Computed properties of WReS4 (R3m)

This crystal was built from WMoS4 (R3m; itself made from MoS2 by substitution) by replacing Mo by Re.

The geometry is from PBE+D3(BJ) (VASP, 450 eV cutoff) under symmetry constraints.

Computing times, on virtual CPUs of a shared server
Method | k-points | One run
PBE+D3(BJ) (VASP) | 13×13×13 | 5 min on 1 CPU
LAK (VASP) | 13×13×13 | 6.1 min on 2 CPUs
One run is the wall time to compute the 6-atom cell from scratch, at fixed geometry with those k-points, plus any analysis of its bands, orbitals and charges, which differs between methods.

A machine-learned potential finds that this structure, once disturbed, distorts and gains at least 23 meV per atom. The density of states is a broadened average over interpolated bands, and can be 20% or more from the value at the Fermi level itself. The formation energy's elemental references include the S8 molecule.

Formation energy (eV/atom): PBE+D3(BJ) gives −0.648
Volume per atom (Å³): PBE+D3(BJ) gives 17.27
Density of states at E_F (states/eV per atom): PBE+D3(BJ) gives 0.65

It has no band gap in PBE+D3(BJ), and the states at the Fermi level are mainly Re d.

The crystal is trigonal (R3m). Its primitive cell in extended XYZ format, in Å:
6
Lattice="-1.582 2.7401 0 3.164 0 0 0 -1.8267 -11.9513" pbc="T T T"
S 1.582 0.913 -1.565
S 1.582 -0.913 -10.37
S 0 0 -7.523
S 0 0 -4.433
Re 0 1.827 -5.971
W 1.582 0.913 -11.943